Relaxed structures: ZrRu

In ZrRu, one Ru atom in 16 was replaced by Cu or Pd. All runs used one cell of 32 atoms, in which the atoms and the lattice relaxed.

Cu substituting for Ru in ZrRu (Pm-3m), 1 in 16, relaxed in PBEsol:
{"group": "Fm-3m", "cell": {"a": 12.931}, "sites": [["Cu", "4a", 0, 0, 0], ["Ru", "4b", 0, 0, 0.5], ["Ru", "8c", 0.25, 0.25, 0.25], ["Ru", "24d", 0, 0.25, 0.25], ["Ru", "24e", 0, 0, 0.2498], ["Zr", "32f", 0.1249, 0.1249, 0.3751], ["Zr", "32f", 0.1249, 0.1249, 0.1249]]}

Pd substituting for Ru in ZrRu (Pm-3m), 1 in 16, relaxed in PBEsol:
{"group": "Fm-3m", "cell": {"a": 12.944}, "sites": [["Pd", "4a", 0, 0, 0], ["Ru", "4b", 0, 0, 0.5], ["Ru", "8c", 0.25, 0.25, 0.25], ["Ru", "24d", 0, 0.25, 0.25], ["Ru", "24e", 0, 0, 0.2501], ["Zr", "32f", 0.1246, 0.1246, 0.3754], ["Zr", "32f", 0.126, 0.126, 0.126]]}

Pd substituting for Ru in ZrRu (Pm-3m), 1 in 16, relaxed in r2SCAN:
{"group": "Fm-3m", "cell": {"a": 13.055}, "sites": [["Pd", "4a", 0, 0, 0], ["Ru", "4b", 0, 0, 0.5], ["Ru", "8c", 0.25, 0.25, 0.25], ["Ru", "24d", 0, 0.25, 0.25], ["Ru", "24e", 0, 0, 0.2503], ["Zr", "32f", 0.1246, 0.1246, 0.3754], ["Zr", "32f", 0.1259, 0.1259, 0.1259]]}
